Relaxed structures: SrPb4Se2S3

In SrPb4Se2S3, every Pb atom was replaced by Ge, Cd or Sn. Each began in the structure of SrPb4Se2S3, and the atoms and the lattice relaxed within its symmetry.

SrPb4Se2S3 (Immm), relaxed in vdW-DF2 (VASP):
{"group": "Immm", "cell": {"a": 4.438, "b": 6.262, "c": 22.171}, "sites": [["Pb", "4i", 0, 0, 0.2049], ["Pb", "4i", 0, 0, 0.4006], ["S", "2d", 0, 0.5, 0], ["S", "4j", 0, 0.5, 0.1988], ["Se", "4j", 0, 0.5, 0.399], ["Sr", "2a", 0, 0, 0]]}

SrGe4Se2S3 (Immm), unstable to distortion according to a learned potential, relaxed in PBEsol (our DFT code):
{"group": "Immm", "cell": {"a": 3.935, "b": 5.583, "c": 19.855}, "sites": [["Ge", "4i", 0, 0, 0.2088], ["Ge", "4i", 0, 0, 0.3969], ["S", "2d", 0, 0.5, 0], ["S", "4j", 0, 0.5, 0.1962], ["Se", "4j", 0, 0.5, 0.3865], ["Sr", "2a", 0, 0, 0]]}

SrGe4Se2S3 (Immm), unstable to distortion according to a learned potential, relaxed in vdW-DF2 (VASP):
{"group": "Immm", "cell": {"a": 4.159, "b": 5.879, "c": 20.904}, "sites": [["Ge", "4i", 0, 0, 0.206], ["Ge", "4i", 0, 0, 0.3963], ["S", "2d", 0, 0.5, 0], ["S", "4j", 0, 0.5, 0.1963], ["Se", "4j", 0, 0.5, 0.3891], ["Sr", "2a", 0, 0, 0]]}

SrGe4Se2S3 (Immm), unstable to distortion according to a learned potential, relaxed in r2SCAN+rVV10+SOC (our DFT code):
{"group": "Immm", "cell": {"a": 3.962, "b": 5.623, "c": 20.013}, "sites": [["Ge", "4i", 0, 0, 0.2076], ["Ge", "4i", 0, 0, 0.3958], ["S", "2d", 0, 0.5, 0], ["S", "4j", 0, 0.5, 0.196], ["Se", "4j", 0, 0.5, 0.3864], ["Sr", "2a", 0, 0, 0]]}

SrCd4Se2S3 (Immm), unstable to distortion according to a learned potential, relaxed in PBEsol (our DFT code):
{"group": "Immm", "cell": {"a": 3.966, "b": 5.628, "c": 19.75}, "sites": [["Cd", "4i", 0, 0, 0.2106], ["Cd", "4i", 0, 0, 0.3995], ["S", "2d", 0, 0.5, 0], ["S", "4j", 0, 0.5, 0.1971], ["Se", "4j", 0, 0.5, 0.3857], ["Sr", "2a", 0, 0, 0]]}

SrCd4Se2S3 (Immm), unstable to distortion according to a learned potential, relaxed in vdW-DF2 (VASP):
{"group": "Immm", "cell": {"a": 4.169, "b": 5.887, "c": 20.749}, "sites": [["Cd", "4i", 0, 0, 0.209], ["Cd", "4i", 0, 0, 0.3989], ["S", "2d", 0, 0.5, 0], ["S", "4j", 0, 0.5, 0.1985], ["Se", "4j", 0, 0.5, 0.3882], ["Sr", "2a", 0, 0, 0]]}

SrCd4Se2S3 (Immm), unstable to distortion according to a learned potential, relaxed in r2SCAN+rVV10+SOC (our DFT code):
{"group": "Immm", "cell": {"a": 3.982, "b": 5.665, "c": 19.878}, "sites": [["Cd", "4i", 0, 0, 0.2102], ["Cd", "4i", 0, 0, 0.3989], ["S", "2d", 0, 0.5, 0], ["S", "4j", 0, 0.5, 0.1975], ["Se", "4j", 0, 0.5, 0.3863], ["Sr", "2a", 0, 0, 0]]}

SrSn4Se2S3 (Immm), unstable to distortion according to a learned potential, relaxed in PBEsol (our DFT code):
{"group": "Immm", "cell": {"a": 4.169, "b": 5.878, "c": 20.847}, "sites": [["S", "2d", 0, 0.5, 0], ["S", "4j", 0, 0.5, 0.1969], ["Se", "4j", 0, 0.5, 0.3941], ["Sn", "4i", 0, 0, 0.2073], ["Sn", "4i", 0, 0, 0.4001], ["Sr", "2a", 0, 0, 0]]}

SrSn4Se2S3 (Immm), unstable to distortion according to a learned potential, relaxed in vdW-DF2 (VASP):
{"group": "Immm", "cell": {"a": 4.376, "b": 6.165, "c": 21.865}, "sites": [["S", "2d", 0, 0.5, 0], ["S", "4j", 0, 0.5, 0.1984], ["Se", "4j", 0, 0.5, 0.3968], ["Sn", "4i", 0, 0, 0.2059], ["Sn", "4i", 0, 0, 0.4002], ["Sr", "2a", 0, 0, 0]]}

SrSn4Se2S3 (Immm), unstable to distortion according to a learned potential, relaxed in r2SCAN+rVV10+SOC (our DFT code):
{"group": "Immm", "cell": {"a": 4.197, "b": 5.916, "c": 20.974}, "sites": [["S", "2d", 0, 0.5, 0], ["S", "4j", 0, 0.5, 0.197], ["Se", "4j", 0, 0.5, 0.3942], ["Sn", "4i", 0, 0, 0.2069], ["Sn", "4i", 0, 0, 0.3998], ["Sr", "2a", 0, 0, 0]]}

SrSn4Se2S3 (Immm), held on the lattice of SrPb4Se2S3, relaxed in r2SCAN (our DFT code):
{"group": "Immm", "cell": {"a": 4.301, "b": 6.07, "c": 21.499}, "sites": [["S", "2d", 0, 0.5, 0], ["S", "4j", 0, 0.5, 0.1976], ["Se", "4j", 0, 0.5, 0.3943], ["Sn", "4i", 0, 0, 0.2062], ["Sn", "4i", 0, 0, 0.3991], ["Sr", "2a", 0, 0, 0]]}

SrSn4Se2S3 (Immm), held on the lattice of SrPb4Se2S3, relaxed in PBEsol (our DFT code):
{"group": "Immm", "cell": {"a": 4.249, "b": 5.998, "c": 21.24}, "sites": [["S", "2d", 0, 0.5, 0], ["S", "4j", 0, 0.5, 0.1974], ["Se", "4j", 0, 0.5, 0.3942], ["Sn", "4i", 0, 0, 0.2068], ["Sn", "4i", 0, 0, 0.3996], ["Sr", "2a", 0, 0, 0]]}

SrSn4Se2S3 (Immm), held on the lattice of SrPb4Se2S3, relaxed in vdW-DF2 (VASP):
{"group": "Immm", "cell": {"a": 4.438, "b": 6.262, "c": 22.174}, "sites": [["S", "2d", 0, 0.5, 0], ["S", "4j", 0, 0.5, 0.1988], ["Se", "4j", 0, 0.5, 0.3971], ["Sn", "4i", 0, 0, 0.2058], ["Sn", "4i", 0, 0, 0.4], ["Sr", "2a", 0, 0, 0]]}

SrSn4Se2S3 (Immm), held on the lattice of SrPb4Se2S3, relaxed in r2SCAN+rVV10+SOC (our DFT code):
{"group": "Immm", "cell": {"a": 4.275, "b": 6.024, "c": 21.351}, "sites": [["S", "2d", 0, 0.5, 0], ["S", "4j", 0, 0.5, 0.1975], ["Se", "4j", 0, 0.5, 0.3943], ["Sn", "4i", 0, 0, 0.2065], ["Sn", "4i", 0, 0, 0.3993], ["Sr", "2a", 0, 0, 0]]}
